Relaxed structures: BaSn5

In BaSn5, every Sn atom was replaced by Ge, Au or Pb. Each began in the structure of BaSn5, and the atoms and the lattice relaxed within its symmetry.

BaSn5 (P6/mmm), relaxed in HSE06 (our DFT code):
{"group": "P6/mmm", "cell": {"a": 5.37, "c": 7.227}, "sites": [["Ba", "1b", 0, 0, 0.5], ["Sn", "1a", 0, 0, 0], ["Sn", "4h", "1/3", "2/3", 0.2067]]}

BaSn5 (P6/mmm), relaxed in HISS (our DFT code):
{"group": "P6/mmm", "cell": {"a": 5.351, "c": 7.23}, "sites": [["Ba", "1b", 0, 0, 0.5], ["Sn", "1a", 0, 0, 0], ["Sn", "4h", "1/3", "2/3", 0.2047]]}

BaSn5 (P6/mmm), relaxed in rev-vdW-DF2 (CP2K):
{"group": "P6/mmm", "cell": {"a": 5.513, "c": 7.18}, "sites": [["Ba", "1b", 0, 0, 0.5], ["Sn", "1a", 0, 0, 0], ["Sn", "4h", "1/3", "2/3", 0.2123]]}

BaGe5 (P6/mmm), unstable to distortion according to a learned potential, relaxed in PBEsol (our DFT code):
{"group": "P6/mmm", "cell": {"a": 4.751, "c": 6.759}, "sites": [["Ba", "1b", 0, 0, 0.5], ["Ge", "1a", 0, 0, 0], ["Ge", "4h", "1/3", "2/3", 0.188]]}

BaGe5 (P6/mmm), unstable to distortion according to a learned potential, relaxed in HSE06 (our DFT code):
{"group": "P6/mmm", "cell": {"a": 4.77, "c": 6.911}, "sites": [["Ba", "1b", 0, 0, 0.5], ["Ge", "1a", 0, 0, 0], ["Ge", "4h", "1/3", "2/3", 0.186]]}

BaAu5 (P6/mmm), relaxed in r2SCAN (our DFT code):
{"group": "P6/mmm", "cell": {"a": 4.673, "c": 7.381}, "sites": [["Au", "1a", 0, 0, 0], ["Au", "4h", "1/3", "2/3", 0.1959], ["Ba", "1b", 0, 0, 0.5]]}

BaAu5 (P6/mmm), relaxed in PBEsol (our DFT code):
{"group": "P6/mmm", "cell": {"a": 4.625, "c": 7.242}, "sites": [["Au", "1a", 0, 0, 0], ["Au", "4h", "1/3", "2/3", 0.1954], ["Ba", "1b", 0, 0, 0.5]]}

BaAu5 (P6/mmm), relaxed in HSE06 (our DFT code):
{"group": "P6/mmm", "cell": {"a": 4.7, "c": 7.363}, "sites": [["Au", "1a", 0, 0, 0], ["Au", "4h", "1/3", "2/3", 0.1941], ["Ba", "1b", 0, 0, 0.5]]}

BaPb5 (P6/mmm), relaxed in PBEsol (our DFT code):
{"group": "P6/mmm", "cell": {"a": 5.566, "c": 7.13}, "sites": [["Ba", "1b", 0, 0, 0.5], ["Pb", "1a", 0, 0, 0], ["Pb", "4h", "1/3", "2/3", 0.2237]]}

BaPb5 (P6/mmm), relaxed in HSE06 (our DFT code):
{"group": "P6/mmm", "cell": {"a": 5.608, "c": 7.32}, "sites": [["Ba", "1b", 0, 0, 0.5], ["Pb", "1a", 0, 0, 0], ["Pb", "4h", "1/3", "2/3", 0.2187]]}

BaPb5 (P6/mmm), relaxed in HISS (our DFT code):
{"group": "P6/mmm", "cell": {"a": 5.585, "c": 7.323}, "sites": [["Ba", "1b", 0, 0, 0.5], ["Pb", "1a", 0, 0, 0], ["Pb", "4h", "1/3", "2/3", 0.2166]]}

BaPb5 (P6/mmm), relaxed in rev-vdW-DF2 (CP2K):
{"group": "P6/mmm", "cell": {"a": 5.741, "c": 7.295}, "sites": [["Ba", "1b", 0, 0, 0.5], ["Pb", "1a", 0, 0, 0], ["Pb", "4h", "1/3", "2/3", 0.2259]]}

BaPb5 (P6/mmm), held on the lattice of BaSn5, relaxed in r2SCAN (our DFT code):
{"group": "P6/mmm", "cell": {"a": 5.397, "c": 7.234}, "sites": [["Ba", "1b", 0, 0, 0.5], ["Pb", "1a", 0, 0, 0], ["Pb", "4h", "1/3", "2/3", 0.2194]]}

BaPb5 (P6/mmm), held on the lattice of BaSn5, relaxed in PBEsol (our DFT code):
{"group": "P6/mmm", "cell": {"a": 5.338, "c": 7.045}, "sites": [["Ba", "1b", 0, 0, 0.5], ["Pb", "1a", 0, 0, 0], ["Pb", "4h", "1/3", "2/3", 0.2256]]}

BaPb5 (P6/mmm), held on the lattice of BaSn5, relaxed in HSE06 (our DFT code):
{"group": "P6/mmm", "cell": {"a": 5.37, "c": 7.228}, "sites": [["Ba", "1b", 0, 0, 0.5], ["Pb", "1a", 0, 0, 0], ["Pb", "4h", "1/3", "2/3", 0.2201]]}
